Computed properties of Zr5Se6Te4 (P3m1)

This crystal was derived from Hf5Se6Te4 (P3m1; itself made from HfSe2 by substitution) by replacing Hf by Zr.

Structure relaxed by rev-vdW-DF2 in the program VASP. Also run on that structure: r2SCAN (VASP).

Computing times, on virtual CPUs of a shared server
Method | k-points | One run
rev-vdW-DF2 (VASP) | 9×9×1 | 2.1 min on 6 CPUs
r2SCAN (VASP) | 9×9×1 | 27 min on 4 CPUs
HSE06 (VASP) | 5×5×1 | 24 min on 8 CPUs
One run is the wall time to compute the 15-atom cell from scratch, at fixed geometry with those k-points, plus any analysis of its bands, orbitals and charges, which differs between methods.

The density of states is a broadened average over interpolated bands, and can be 20% or more from the value at the Fermi level itself.

Trigonal, P3m1 (No. 156), with a = 3.822 Å, c = 32.009 Å
Se 1a (0, 0, 0.1516), 1c (2/3, 1/3, 0.0593), 1c (2/3, 1/3, 0.2499), 1a (0, 0, 0.5449), 1c (2/3, 1/3, 0.4524), 1c (2/3, 1/3, 0.6432)
Te 1a (0, 0, 0.3456), 1a (0, 0, 0.7380), 1a (0, 0, 0.9524), 1c (2/3, 1/3, 0.8547)
Zr 1b (1/3, 2/3, 0.0119), 1b (1/3, 2/3, 0.2007), 1b (1/3, 2/3, 0.4051), 1b (1/3, 2/3, 0.5939), 1b (1/3, 2/3, 0.7964)

Formation energy (eV/atom): rev-vdW-DF2 gives −1.174
Volume per atom (Å³): rev-vdW-DF2 gives 27.00
Density of states within 0.4 eV of E_F (states/eV per atom): rev-vdW-DF2 gives 0.25, r2SCAN gives 0.19

It has no band gap in rev-vdW-DF2, and the states at the Fermi level are mainly Zr d and Te p.